Relaxed structures: CsBiNb2O7

One point defect at a time was put into CsBiNb2O7: Nb vacancy; Cs vacancy; O interstitial. The perfect cell has 44 atoms. Its lattice was held, and the atoms relaxed.

CsBiNb2O7 (Pmc21), relaxed in r2SCAN+D3(BJ):
{"group": "Pmc2_1", "cell": {"a": 11.452, "b": 5.397, "c": 5.471}, "sites": [["Bi", "2b", 0.5, 0.2262, 0.0563], ["Cs", "2a", 0, 0.241, 0.0012], ["Nb", "4c", 0.2924, 0.2539, 0.4931], ["O", "2b", 0.5, 0.1759, 0.4551], ["O", "4c", 0.1392, 0.2777, 0.4985], ["O", "4c", 0.3149, 0.0574, 0.1718], ["O", "4c", 0.3417, 0.4641, 0.7649]]}

A neutral Nb vacancy in CsBiNb2O7 (Pmc21), 44-atom cell, spin-polarized, relaxed in r2SCAN:
43
Lattice="0 5.4152 5.494 0 -5.4152 5.494 11.5374 0 0" pbc="T T T"
O 3.525 0.321 0.793
O 8.278 0.239 1.02
O 5.978 0.806 2.426
Cs 11.338 -1.422 2.708
Nb 8.179 1.351 2.693
Bi 6.025 -1.339 2.89
O 9.935 1.53 2.895
O 1.985 1.137 3.112
O 2.902 0.41 3.397
O 7.931 -0.361 3.726
O 7.57 -2.883 4.168
O 3.851 -2.758 4.182
O 7.418 2.457 4.222
O 4.354 2.595 4.41
O 5.428 -0.717 4.95
O 1.601 3.807 5.345
O 9.944 3.768 5.294
Nb 8.211 4.088 5.438
O 5.875 4.539 5.388
Cs 0.102 -4.159 5.482
O 9.972 -1.584 5.496
O 1.648 -1.453 5.5
Nb 8.225 -1.438 5.468
Nb 3.353 4.049 5.496
Nb 3.436 -1.404 5.609
Cs 11.489 1.227 5.593
Bi 5.673 1.298 5.7
Bi 5.441 -4.192 5.923
O 7.868 0.226 6.42
O 3.6 0.443 6.38
O 7.694 2.927 6.949
O 7.655 -2.551 6.954
O 4.003 -2.374 7.024
O 3.828 2.998 7.044
O 5.757 1.129 7.883
Cs 0.055 -1.365 8.246
Nb 8.112 1.303 8.179
Nb 3.385 1.407 8.203
O 9.878 1.427 8.213
O 1.621 1.439 8.275
Bi 5.664 -1.44 8.694
O 3.738 -0.289 9.165
O 7.908 -0.315 9.2

A neutral Nb vacancy in CsBiNb2O7 (Pmc21), 44-atom cell, spin-polarized, relaxed in PBEsol (doubtful):
43
Lattice="0 5.392 5.4694 0 -5.392 5.4694 11.4156 0 0" pbc="T T T"
O 3.462 0.348 0.773
O 8.175 0.253 0.995
O 5.899 0.803 2.431
Cs 11.184 -1.405 2.69
Nb 8.087 1.336 2.672
Bi 5.905 -1.351 2.86
O 9.849 1.544 2.853
O 2.266 1.19 3.313
O 2.778 0.092 3.375
O 7.884 -0.365 3.694
O 7.465 -2.886 4.152
O 3.828 -2.729 4.155
O 7.345 2.437 4.209
O 4.287 2.589 4.37
O 5.408 -0.716 4.953
O 9.843 3.729 5.306
O 1.566 3.784 5.333
Nb 8.11 -1.426 5.431
Nb 8.108 4.072 5.404
O 5.806 4.524 5.358
Cs 0.145 -4.112 5.463
O 9.857 -1.595 5.482
O 1.607 -1.479 5.525
Nb 3.321 4.047 5.458
Nb 3.399 -1.38 5.575
Cs 11.378 1.224 5.562
Bi 5.648 1.33 5.66
Bi 5.395 -4.144 5.886
O 3.53 0.459 6.333
O 7.784 0.245 6.38
O 7.52 -2.532 6.924
O 7.553 2.907 6.91
O 4.007 -2.344 6.987
O 3.85 3.001 7.009
O 5.689 1.081 7.866
Nb 8.011 1.3 8.141
Nb 3.354 1.403 8.145
Cs 11.412 -1.319 8.236
O 1.587 1.478 8.225
O 9.779 1.455 8.155
Bi 5.607 -1.41 8.606
O 3.658 -0.287 9.11
O 7.859 -0.338 9.137

A neutral Nb vacancy in CsBiNb2O7 (Pmc21), 44-atom cell, spin-polarized, relaxed in r2SCAN+D3(BJ):
43
Lattice="0 5.397 5.4709 0 -5.397 5.4709 11.4517 0 0" pbc="T T T"
O 3.478 0.334 0.78
O 8.215 0.26 0.998
O 5.921 0.802 2.429
Cs 11.269 -1.41 2.704
Nb 8.124 1.341 2.68
Bi 5.959 -1.347 2.876
O 9.879 1.536 2.876
O 2.004 1.119 3.119
O 2.909 0.371 3.385
O 7.893 -0.367 3.701
O 7.504 -2.884 4.161
O 3.834 -2.744 4.162
O 7.363 2.44 4.217
O 4.312 2.582 4.384
O 5.414 -0.725 4.957
O 1.57 3.782 5.33
O 9.884 3.756 5.279
Nb 8.159 -1.433 5.446
Nb 8.153 4.076 5.411
O 5.824 4.526 5.365
Cs 0.099 -4.155 5.471
O 9.903 -1.595 5.485
O 1.615 -1.452 5.456
Nb 3.32 4.04 5.468
Nb 3.399 -1.394 5.581
Cs 11.398 1.217 5.569
Bi 5.647 1.303 5.665
Bi 5.403 -4.169 5.898
O 3.549 0.453 6.34
O 7.826 0.246 6.384
O 7.575 -2.53 6.939
O 7.632 2.927 6.93
O 3.951 -2.362 7.004
O 3.812 3.002 7.019
O 5.711 1.115 7.849
Nb 8.06 1.299 8.148
Cs 0.073 -1.36 8.209
Nb 3.352 1.404 8.159
O 9.824 1.429 8.193
O 1.59 1.451 8.241
Bi 5.616 -1.436 8.635
O 3.688 -0.294 9.115
O 7.859 -0.33 9.147

A neutral Cs vacancy in CsBiNb2O7 (Pmc21), 44-atom cell, spin-polarized, relaxed in r2SCAN:
43
Lattice="0 5.4152 5.494 0 -5.4152 5.494 11.5374 0 0" pbc="T T T"
O 3.627 0.283 0.97
O 7.911 0.283 0.97
O 5.769 0.926 2.465
Cs 0 -1.248 2.683
Nb 3.406 1.373 2.712
Nb 8.131 1.373 2.712
O 1.687 1.582 2.882
O 9.851 1.582 2.882
Bi 5.769 -1.226 3.039
O 3.653 -0.313 3.691
O 7.884 -0.313 3.691
O 3.963 -2.898 4.19
O 7.575 -2.898 4.19
O 4.125 2.489 4.212
O 7.412 2.489 4.212
O 5.769 -0.902 5.235
O 5.769 4.52 5.214
Nb 3.37 -1.372 5.446
Nb 8.167 -1.372 5.446
O 1.636 -1.439 5.496
O 9.901 -1.439 5.496
Cs 0 1.262 5.508
O 1.703 3.763 5.508
O 9.834 3.763 5.508
Nb 3.42 4.048 5.453
Nb 8.117 4.048 5.453
Bi 5.769 -4.165 5.799
Bi 5.769 1.259 5.837
O 3.686 0.306 6.437
O 7.851 0.306 6.437
O 3.969 -2.527 6.94
O 7.569 -2.527 6.94
O 4.084 2.864 6.911
O 7.453 2.864 6.911
O 5.769 0.939 8.002
O 1.673 1.566 8.118
O 9.865 1.566 8.118
Nb 3.399 1.365 8.201
Nb 8.139 1.365 8.201
Cs 0 -1.241 8.346
Bi 5.769 -1.272 8.543
O 3.606 -0.341 9.176
O 7.931 -0.341 9.176

A neutral Cs vacancy in CsBiNb2O7 (Pmc21), 44-atom cell, spin-polarized, relaxed in PBEsol:
43
Lattice="0 5.392 5.4694 0 -5.392 5.4694 11.4156 0 0" pbc="T T T"
O 3.563 0.306 0.954
O 7.853 0.306 0.954
O 5.708 0.912 2.476
Cs 0 -1.26 2.688
Nb 3.364 1.359 2.697
Nb 8.051 1.359 2.697
O 1.642 1.581 2.864
O 9.773 1.581 2.864
Bi 5.708 -1.267 3.02
O 3.589 -0.327 3.667
O 7.827 -0.327 3.667
O 3.972 -2.894 4.178
O 7.444 -2.894 4.178
O 4.054 2.498 4.181
O 7.362 2.498 4.181
O 5.708 -0.929 5.216
O 5.708 4.496 5.201
Nb 3.351 -1.36 5.42
Nb 8.065 -1.36 5.42
Nb 3.377 4.037 5.425
Nb 8.038 4.037 5.425
O 1.615 -1.469 5.476
O 9.801 -1.469 5.476
Cs 0 1.242 5.495
O 1.659 3.731 5.49
O 9.756 3.731 5.49
Bi 5.708 -4.111 5.756
Bi 5.708 1.269 5.768
O 3.61 0.322 6.4
O 7.806 0.322 6.4
O 3.973 -2.508 6.916
O 7.442 -2.508 6.916
O 4.044 2.885 6.907
O 7.371 2.885 6.907
O 5.708 0.919 7.97
O 1.64 1.581 8.094
O 9.776 1.581 8.094
Nb 3.369 1.353 8.155
Nb 8.047 1.353 8.155
Cs 0 -1.247 8.319
Bi 5.708 -1.285 8.489
O 3.542 -0.335 9.134
O 7.873 -0.335 9.134

A neutral Cs vacancy in CsBiNb2O7 (Pmc21), 44-atom cell, spin-polarized, relaxed in r2SCAN+D3(BJ):
43
Lattice="0 5.397 5.4709 0 -5.397 5.4709 11.4517 0 0" pbc="T T T"
O 3.579 0.295 0.955
O 7.873 0.295 0.955
O 5.726 0.915 2.458
Cs 0 -1.224 2.666
Nb 3.368 1.365 2.698
Nb 8.084 1.365 2.698
O 1.651 1.588 2.869
O 9.8 1.588 2.869
Bi 5.726 -1.237 3.018
O 3.6 -0.326 3.665
O 7.852 -0.326 3.665
O 3.94 -2.9 4.183
O 7.511 -2.9 4.183
O 4.096 2.467 4.207
O 7.356 2.467 4.207
O 5.726 -0.889 5.216
O 5.726 4.509 5.193
Nb 3.33 -1.368 5.422
Nb 8.121 -1.368 5.422
Nb 3.382 4.038 5.427
Nb 8.07 4.038 5.427
O 1.599 -1.458 5.479
O 9.853 -1.458 5.479
Cs 0 1.248 5.491
O 1.666 3.747 5.488
O 9.786 3.747 5.488
Bi 5.726 -4.139 5.765
Bi 5.726 1.266 5.798
O 3.632 0.318 6.399
O 7.82 0.318 6.399
O 3.945 -2.508 6.922
O 7.507 -2.508 6.922
O 4.05 2.866 6.893
O 7.401 2.866 6.893
O 5.726 0.93 7.964
O 1.635 1.572 8.099
O 9.816 1.572 8.099
Nb 3.36 1.358 8.165
Nb 8.092 1.358 8.165
Cs 0 -1.221 8.322
Bi 5.726 -1.278 8.493
O 3.559 -0.354 9.125
O 7.893 -0.354 9.125

A neutral Cs vacancy in CsBiNb2O7 (Pmc21), 44-atom cell, spin-polarized, relaxed in HSE06:
43
Lattice="0 5.4179 5.5031 0 -5.4179 5.5031 11.5762 0 0" pbc="T T T"
O 3.674 0.243 0.999
O 7.902 0.243 0.999
O 5.788 0.939 2.454
Cs 0 -1.273 2.691
Nb 3.449 1.379 2.72
Nb 8.127 1.379 2.72
O 1.742 1.584 2.888
O 9.834 1.584 2.888
Bi 5.788 -1.199 3.056
O 3.699 -0.286 3.717
O 7.878 -0.286 3.717
O 3.983 -2.869 4.171
O 7.593 -2.869 4.171
O 4.178 2.501 4.203
O 7.398 2.501 4.203
O 5.788 -0.868 5.243
O 5.788 4.52 5.217
O 1.68 -1.416 5.495
Nb 3.401 -1.365 5.456
Nb 8.175 -1.365 5.456
O 9.896 -1.416 5.495
Cs 0 1.278 5.514
O 1.761 3.763 5.51
O 9.815 3.763 5.51
Nb 3.465 4.047 5.459
Nb 8.111 4.047 5.459
Bi 5.788 -4.182 5.821
Bi 5.788 1.27 5.891
O 3.73 0.279 6.475
O 7.846 0.279 6.475
O 3.983 -2.557 6.92
O 7.594 -2.557 6.92
O 4.142 2.821 6.883
O 7.434 2.821 6.883
O 5.788 0.949 8.016
O 1.728 1.563 8.124
O 9.848 1.563 8.124
Nb 3.442 1.366 8.222
Nb 8.134 1.366 8.222
Cs 0 -1.262 8.351
Bi 5.788 -1.277 8.574
O 3.648 -0.32 9.214
O 7.928 -0.32 9.214

A neutral O interstitial in CsBiNb2O7 (Pmc21), 44-atom cell, relaxed in r2SCAN:
45
Lattice="0 5.4152 5.494 0 -5.4152 5.494 11.5374 0 0" pbc="T T T"
O 7.87 0.311 0.943
O 3.615 0.277 0.971
O 5.723 0.949 2.481
Cs 0.159 -1.295 2.614
Nb 3.404 1.373 2.713
Nb 8.133 1.4 2.706
O 9.884 1.518 2.74
O 1.646 1.489 2.754
Bi 5.773 -1.197 3.039
O 3.679 -0.299 3.732
O 7.8 -0.264 3.671
O 3.911 -2.892 4.194
O 7.598 -2.888 4.209
O 3.977 2.515 4.192
O 7.578 2.552 4.192
O 9.924 -1.165 4.909
O 5.85 -0.983 5.254
O 5.765 4.454 5.26
Cs 0.065 -4.101 5.46
O 1.617 -1.485 5.491
Nb 3.371 -1.388 5.458
Nb 8.051 -1.358 5.461
Cs 0.007 1.315 5.493
O 1.655 3.881 5.462
O 9.907 3.933 5.48
Nb 3.41 4.043 5.455
Nb 8.151 4.046 5.46
Bi 5.797 -4.178 5.81
Bi 5.732 1.237 5.82
O 9.797 -1.919 6.15
O 3.687 0.282 6.443
O 7.899 0.28 6.458
O 3.932 -2.53 6.937
O 3.971 2.865 6.924
O 7.597 2.889 6.941
O 7.41 -2.553 6.951
O 5.774 0.965 7.991
Nb 3.4 1.368 8.209
Nb 8.158 1.387 8.21
O 1.643 1.489 8.19
O 9.91 1.512 8.23
Cs 0.136 -1.303 8.332
Bi 5.791 -1.224 8.563
O 3.636 -0.3 9.197
O 7.878 -0.285 9.198

A neutral O interstitial in CsBiNb2O7 (Pmc21), 44-atom cell, relaxed in PBEsol:
45
Lattice="0 5.392 5.4694 0 -5.392 5.4694 11.4156 0 0" pbc="T T T"
O 7.82 0.325 0.934
O 3.546 0.297 0.954
O 5.662 0.937 2.476
Cs 0.164 -1.29 2.603
Nb 3.372 1.362 2.698
Nb 8.041 1.388 2.691
O 1.612 1.51 2.742
O 9.793 1.54 2.745
Bi 5.712 -1.228 3.001
O 7.745 -0.277 3.647
O 3.604 -0.312 3.704
O 3.908 -2.889 4.185
O 7.488 -2.884 4.197
O 3.963 2.496 4.183
O 7.459 2.53 4.184
O 9.84 -1.177 4.89
O 5.787 -0.97 5.237
O 5.701 4.441 5.247
Cs 0.073 -4.095 5.444
Nb 3.345 -1.374 5.431
Nb 7.963 -1.348 5.429
O 1.623 3.84 5.442
Nb 3.379 4.032 5.426
Nb 8.055 4.038 5.433
O 1.59 -1.511 5.476
Cs 0.008 1.308 5.475
O 9.812 3.886 5.465
Bi 5.722 -4.13 5.763
Bi 5.688 1.269 5.77
O 9.698 -1.934 6.122
O 3.616 0.297 6.407
O 7.841 0.296 6.422
O 3.928 -2.508 6.917
O 7.312 -2.529 6.933
O 3.955 2.869 6.904
O 7.477 2.887 6.919
O 5.712 0.955 7.963
Nb 3.373 1.358 8.166
Nb 8.063 1.373 8.17
O 1.614 1.509 8.161
O 9.816 1.534 8.195
Cs 0.128 -1.295 8.306
Bi 5.725 -1.253 8.5
O 3.568 -0.313 9.148
O 7.826 -0.298 9.152

A neutral O interstitial in CsBiNb2O7 (Pmc21), 44-atom cell, relaxed in r2SCAN+D3(BJ):
45
Lattice="0 5.397 5.4709 0 -5.397 5.4709 11.4517 0 0" pbc="T T T"
O 7.835 0.325 0.929
O 3.564 0.293 0.954
O 5.68 0.937 2.471
Cs 0.159 -1.28 2.603
Nb 3.368 1.368 2.7
Nb 8.083 1.39 2.693
O 1.613 1.5 2.746
O 9.832 1.521 2.739
Bi 5.73 -1.209 3.013
O 7.762 -0.277 3.646
O 3.627 -0.311 3.704
O 3.89 -2.892 4.188
O 7.534 -2.889 4.2
O 3.955 2.497 4.185
O 7.514 2.531 4.184
O 9.872 -1.188 4.891
O 5.805 -0.971 5.234
O 5.722 4.445 5.242
Cs 0.066 -4.094 5.439
Nb 3.337 -1.379 5.434
Nb 7.997 -1.355 5.437
O 1.624 3.853 5.443
Nb 3.376 4.031 5.429
Nb 8.1 4.036 5.434
O 1.585 -1.491 5.474
Cs 0.004 1.301 5.474
O 9.853 3.908 5.461
Bi 5.748 -4.152 5.774
Bi 5.697 1.248 5.782
O 9.731 -1.925 6.14
O 3.638 0.296 6.405
O 7.862 0.294 6.419
O 3.912 -2.509 6.919
O 7.347 -2.533 6.933
O 3.947 2.87 6.907
O 7.533 2.891 6.922
O 5.732 0.957 7.959
Nb 3.366 1.364 8.171
Nb 8.108 1.38 8.173
O 1.612 1.499 8.159
O 9.857 1.521 8.199
Cs 0.135 -1.286 8.303
Bi 5.745 -1.233 8.514
O 3.587 -0.311 9.148
O 7.842 -0.297 9.148

A neutral O interstitial in CsBiNb2O7 (Pmc21), 44-atom cell, relaxed in HSE06:
45
Lattice="0 5.4179 5.5031 0 -5.4179 5.5031 11.5762 0 0" pbc="T T T"
O 3.671 0.239 1.004
O 7.853 0.275 0.974
O 5.744 0.968 2.484
Cs 0.155 -1.316 2.623
Nb 3.439 1.377 2.721
Nb 8.136 1.41 2.711
O 9.875 1.501 2.733
O 1.692 1.466 2.753
Bi 5.793 -1.171 3.068
O 7.784 -0.228 3.707
O 3.738 -0.268 3.768
O 3.923 -2.866 4.171
O 7.627 -2.857 4.19
O 3.987 2.544 4.17
O 7.606 2.585 4.17
O 9.917 -1.11 4.919
O 5.869 -1.001 5.263
O 5.784 4.441 5.265
Cs 0.068 -4.101 5.468
O 1.665 -1.475 5.489
Nb 3.408 -1.398 5.468
Nb 8.062 -1.354 5.47
Cs 0.014 1.332 5.496
O 1.699 3.905 5.466
Nb 3.445 4.042 5.468
Nb 8.155 4.04 5.473
O 9.9 3.951 5.481
Bi 5.825 -4.2 5.84
Bi 5.739 1.215 5.851
O 9.819 -1.902 6.113
O 3.737 0.246 6.481
O 7.886 0.242 6.501
O 3.94 -2.564 6.919
O 7.448 -2.582 6.933
O 3.984 2.83 6.904
O 7.627 2.859 6.925
O 5.792 0.98 8.004
Nb 3.433 1.371 8.226
Nb 8.16 1.395 8.23
O 1.688 1.469 8.199
O 9.901 1.492 8.239
Cs 0.125 -1.326 8.332
Bi 5.815 -1.201 8.599
O 3.692 -0.27 9.24
O 7.861 -0.25 9.244
